Relaxed structures: In3Al4P3As4

Biaxial strain was applied to In3Al4P3As4 in the (0001) plane. Positive strain is tensile. Indices refer to the conventional cell of the ordered crystal (R3m). The atoms and the rest of the lattice relaxed, so that the only stress is the imposed one.

In3Al4P3As4 (R3m), relaxed in PBEsol (VASP):
{"group": "R3m", "cell": {"a": 4.074, "c": 70.03}, "sites": [["Al", "3a", 0, 0, 0.1428], ["Al", "3a", 0, 0, 0.4296], ["Al", "3a", 0, 0, 0.5691], ["Al", "3a", 0, 0, 0.856], ["As", "3a", 0, 0, 0.178], ["As", "3a", 0, 0, 0.4648], ["As", "3a", 0, 0, 0.604], ["As", "3a", 0, 0, 0.8912], ["In", "3a", 0, 0, 0.0009], ["In", "3a", 0, 0, 0.2853], ["In", "3a", 0, 0, 0.7167], ["P", "3a", 0, 0, 0.0371], ["P", "3a", 0, 0, 0.3214], ["P", "3a", 0, 0, 0.7532]]}

In3Al4P3As4 (R3m), -1.6% biaxial strain in the (0001) plane, relaxed in PBEsol (VASP):
{"group": "R3m", "cell": {"a": 4.009, "c": 70.687}, "sites": [["Al", "3a", 0, 0, 0.143], ["Al", "3a", 0, 0, 0.4298], ["Al", "3a", 0, 0, 0.5692], ["Al", "3a", 0, 0, 0.8561], ["As", "3a", 0, 0, 0.1778], ["As", "3a", 0, 0, 0.4646], ["As", "3a", 0, 0, 0.6037], ["As", "3a", 0, 0, 0.8909], ["In", "3a", 0, 0, 0.0012], ["In", "3a", 0, 0, 0.2855], ["In", "3a", 0, 0, 0.717], ["P", "3a", 0, 0, 0.037], ["P", "3a", 0, 0, 0.3212], ["P", "3a", 0, 0, 0.7531]]}

In3Al4P3As4 (R3m), -0.8% biaxial strain in the (0001) plane, relaxed in PBEsol (VASP):
{"group": "R3m", "cell": {"a": 4.041, "c": 70.352}, "sites": [["Al", "3a", 0, 0, 0.1429], ["Al", "3a", 0, 0, 0.4297], ["Al", "3a", 0, 0, 0.5691], ["Al", "3a", 0, 0, 0.856], ["As", "3a", 0, 0, 0.1779], ["As", "3a", 0, 0, 0.4647], ["As", "3a", 0, 0, 0.6039], ["As", "3a", 0, 0, 0.891], ["In", "3a", 0, 0, 0.001], ["In", "3a", 0, 0, 0.2854], ["In", "3a", 0, 0, 0.7168], ["P", "3a", 0, 0, 0.037], ["P", "3a", 0, 0, 0.3213], ["P", "3a", 0, 0, 0.7531]]}

In3Al4P3As4 (R3m), +0.8% biaxial strain in the (0001) plane, relaxed in PBEsol (VASP):
{"group": "R3m", "cell": {"a": 4.107, "c": 69.714}, "sites": [["Al", "3a", 0, 0, 0.1441], ["Al", "3a", 0, 0, 0.431], ["Al", "3a", 0, 0, 0.5704], ["Al", "3a", 0, 0, 0.8573], ["As", "3a", 0, 0, 0.1087], ["As", "3a", 0, 0, 0.3959], ["As", "3a", 0, 0, 0.5351], ["As", "3a", 0, 0, 0.8219], ["In", "3a", 0, 0, 0.2835], ["In", "3a", 0, 0, 0.7148], ["In", "3a", 0, 0, 0.9993], ["P", "3a", 0, 0, 0.2468], ["P", "3a", 0, 0, 0.6785], ["P", "3a", 0, 0, 0.9628]]}

In3Al4P3As4 (R3m), +1.6% biaxial strain in the (0001) plane, relaxed in PBEsol (VASP):
{"group": "R3m", "cell": {"a": 4.139, "c": 69.408}, "sites": [["Al", "3a", 0, 0, 0.1427], ["Al", "3a", 0, 0, 0.4295], ["Al", "3a", 0, 0, 0.569], ["Al", "3a", 0, 0, 0.8559], ["As", "3a", 0, 0, 0.1782], ["As", "3a", 0, 0, 0.465], ["As", "3a", 0, 0, 0.6042], ["As", "3a", 0, 0, 0.8914], ["In", "3a", 0, 0, 0.0006], ["In", "3a", 0, 0, 0.285], ["In", "3a", 0, 0, 0.7164], ["P", "3a", 0, 0, 0.0373], ["P", "3a", 0, 0, 0.3216], ["P", "3a", 0, 0, 0.7533]]}

In3Al4P3As4 (R3m), +1.6% biaxial strain in the (0001) plane, other dimensions held, relaxed in PBEsol (VASP):
{"group": "R3m", "cell": {"a": 4.139, "c": 70.03}, "sites": [["Al", "3a", 0, 0, 0.1427], ["Al", "3a", 0, 0, 0.4295], ["Al", "3a", 0, 0, 0.5691], ["Al", "3a", 0, 0, 0.8559], ["As", "3a", 0, 0, 0.1781], ["As", "3a", 0, 0, 0.4649], ["As", "3a", 0, 0, 0.6042], ["As", "3a", 0, 0, 0.8913], ["In", "3a", 0, 0, 0.0007], ["In", "3a", 0, 0, 0.2851], ["In", "3a", 0, 0, 0.7164], ["P", "3a", 0, 0, 0.0372], ["P", "3a", 0, 0, 0.3215], ["P", "3a", 0, 0, 0.7532]]}
